ZrMoPBr (Pmm2)

ZrMoPBr was built from ZrMoPI (Pmm2; itself made from TaS by substitution) by replacing I by Br.

Structure relaxed by PBE+D3(BJ) in the program GPAW.

Computing times, on virtual CPUs of a shared server
Method | k-points | One run
PBE+D3(BJ) (GPAW) | 10×10×5 | 1.9 min on 2 CPUs
r2SCAN (VASP) | 10×10×5 | not given
One run is the wall time to compute the 4-atom cell from scratch, at fixed geometry with those k-points, plus any analysis of its bands, orbitals and charges, which differs between methods.

A machine-learned potential finds that this structure, once disturbed, distorts and gains at least 59 meV per atom. The density of states is a broadened average over interpolated bands, and can be 20% or more from the value at the Fermi level itself. The formation energy's elemental references include the Br2 molecule and orthorhombic P. The Fermi velocity is from interpolated bands, which at times puts it 10 to 20% too low.

Orthorhombic, Pmm2 (No. 25), with a = 3.274 Å, b = 3.477 Å, c = 6.485 Å
P 1d (1/2, 1/2, 0.490)
Zr 1c (1/2, 0, 0.774)
Mo 1a (0, 0, 0.398)
Br 1b (0, 1/2, 0.005)

Property | PBE+D3(BJ)
Formation energy (eV/atom) | −0.656
Volume per atom (Å³) | 18.46
Density of states at E_F (states/eV per atom) | 0.49
Mean Fermi velocity (10⁵ m/s) | 2.3

It has no band gap in PBE+D3(BJ), and the states at the Fermi level are mainly Mo d and Zr d.